NaAgClI (P4/mmm)

NaAgClI was derived from NaLiClI (P4/mmm) by replacing Li by Ag.

PBEsol: plane-wave DFT (GPAW), gave the structure
PET-MAD-S 1.6: machine-learned potential, relaxed for itself
PBE: plane-wave DFT (VASP), relaxed for itself

Computing times, on virtual CPUs of a shared server
Method | k-points | One run
PBEsol (GPAW) | 9×9×6 | 65 s on 2 CPUs
PBE (VASP) | 9×9×6 | not given
PET-MAD-S 1.6 | n/a | under 1 s on 1 CPU
One run is the wall time to compute the 4-atom cell from scratch, at fixed geometry with those k-points, plus any analysis of its bands, orbitals and charges, which differs between methods.

A machine-learned potential finds that this structure, once disturbed, distorts and gains at least 26 meV per atom. Spin-orbit coupling is left out of the properties listed below, though the crystal holds I. The formation energy's elemental references include the I2 molecule.

The crystal is tetragonal (P4/mmm). Its primitive cell in POSCAR format:
NaAgClI
1.0
4.0884 0 0
0 4.0884 0
0 0 6.1512
Ag Na Cl I
1 1 1 1
Direct
0 0 0
0.5 0.5 0.5
0 0 0.5
0.5 0.5 0

Na has 4 Cl at 2.89 and 2 I at 3.08 Å; Ag has 2 Cl at 3.08 and 4 I at 2.89 Å.

Band gap (eV): PBEsol gives 0.10, PBE gives 0.41
Formation energy (eV/atom): PBEsol gives −0.997, PET-MAD-S 1.6 gives −1.173, PBE gives −0.988
Volume per atom (Å³): PBEsol gives 25.70, PET-MAD-S 1.6 gives 26.61, PBE gives 27.66
Bulk modulus (GPa): PET-MAD-S 1.6 gives 30

Local-orbital revPBE in the program SIESTA disagrees on the band gap, giving 0.90 eV.

At 0 K, PET-MAD-S 1.6 finds it unstable, with imaginary vibration at the zone centre (down to 57i cm⁻¹).